Monoclinic K2NaSc3Se6 from first principles

This crystal was derived from KScSe2 (R3m) by replacing 33.3% of the K by Na in an ordered pattern.

r2SCAN: meta-GGA DFT (our DFT code), gave the structure
HSE06: hybrid DFT (VASP), at the r2SCAN geometry
PBEsol: plane-wave DFT (our DFT code), relaxed for itself
MACE-MPA-0+D3(BJ): machine-learned potential, relaxed for itself

Computing times, on virtual CPUs of a shared AMD EPYC server
Method | k-points | One run
r2SCAN (our DFT code) | 5×5×4 | 2.3 min on 1 CPU
PBEsol (our DFT code) | 5×5×4 | 1.7 min on 1 CPU
r2SCAN+D3(BJ) (our DFT code) | 5×5×4 | 1.8 min on 1 CPU
HSE06 (VASP) | 3×3×2 | not given
RS-DDH (our DFT code) | 3×3×2 | 53 s on 2 CPUs
MACE-MPA-0+D3(BJ) | n/a | under 1 s on 1 CPU
One run is the wall time to compute the 12-atom cell from scratch, at fixed geometry with those k-points, plus any analysis of its bands, orbitals and charges, which differs between methods. One run of RS-DDH (our DFT code) leaves out the run for its permittivity.

Property | r2SCAN | HSE06 | PBEsol | MACE-MPA-0+D3(BJ)
Band gap (eV) | 1.78 | 2.39 | 1.29 | n/a
Formation energy (eV/atom) | −1.845 | n/a | −1.596 | −1.650
Volume per atom (Å³) | 25.43 | n/a | 24.64 | 24.77
Mean static permittivity | 15.1 | n/a | 16.7 | n/a
Bulk modulus (GPa) | n/a | n/a | 44 | 45
Mean electronic permittivity | 5.90 | n/a | 6.93 | n/a

In r2SCAN the gap is indirect; the valence edge is mainly Se p; the conduction edge is mainly Sc d.

At 0 K, r2SCAN finds no imaginary vibration at the zone centre. Its r2SCAN energy of mixing from KScSe2 and NaScSe2 in the R3m structure is +11 meV/atom.

The crystal is monoclinic, Cm (No. 8), with a = 6.857 Å, b = 11.876 Å, c = 7.836 Å, β = 106.9°. Its sites are Na 2a (0.998, 0, 0.998); K 4b (0.500, 0.1665, 0); Sc 4b (0.169, 0.3332, 0.506), 2a (0.169, 0, 0.507); Se 4b (0.065, 0.1644, 0.706), 2a (0.576, 0, 0.706), 2a (0.773, 0, 0.305), 4b (0.267, 0.1646, 0.306). K has 6 Se at 3.18 to 3.25 Å; Na has 6 Se at 3.13 to 3.23 Å; Sc has 6 Se at 2.71 to 2.77 Å.